Relaxed structures: SnGeSe4

In a sheet of SnGeSe4, a fraction x of the Ge atoms was replaced by Si. Every composition used one cell of 12 atoms with 2 of these sites, and the atoms and the in-plane lattice relaxed.

A sheet of SnGeSe4, relaxed in PBE (VASP):
12
Lattice="0 -7.5061 0 6.5125 3.7531 0 0 0 16.1592" pbc="T T F"
Se 2.253 -3.753 6.544
Se 5.33 -1.877 6.508
Se 2.253 0 6.544
Se 5.33 1.877 6.508
Sn 0 -3.753 8.08
Ge 3.256 -1.877 8.08
Sn 0 0 8.08
Ge 3.256 1.877 8.08
Se 4.259 -3.753 9.616
Se 4.259 0 9.616
Se 1.182 -5.63 9.652
Se 1.182 -1.877 9.652

A sheet of Sn2SiGeSe8, relaxed in PBE (VASP):
12
Lattice="0 -7.4432 0 6.465 3.7216 0 0 0 16.1103" pbc="T T F"
Se 2.265 -3.803 6.544
Se 5.282 -1.861 6.485
Se 2.265 0.082 6.544
Se 5.22 1.861 6.508
Sn 0 -3.722 8.055
Ge 3.232 -1.861 8.055
Sn 0 0 8.055
Si 3.232 1.861 8.055
Se 1.245 -5.582 9.602
Se 4.2 -3.803 9.566
Se 1.183 -1.861 9.625
Se 4.2 0.082 9.566

A sheet of SnSiSe4, relaxed in PBE (VASP):
12
Lattice="0 -7.3428 0 6.451 3.6714 0 0 0 16.0717" pbc="T T F"
Se 5.183 -1.836 6.493
Se 5.183 1.836 6.493
Se 2.283 -3.671 6.55
Se 2.283 0 6.55
Sn 0 -3.671 8.036
Si 3.226 -1.836 8.036
Sn 0 0 8.036
Si 3.226 1.836 8.036
Se 4.168 -3.671 9.522
Se 4.168 0 9.522
Se 1.268 -5.507 9.578
Se 1.268 -1.836 9.578
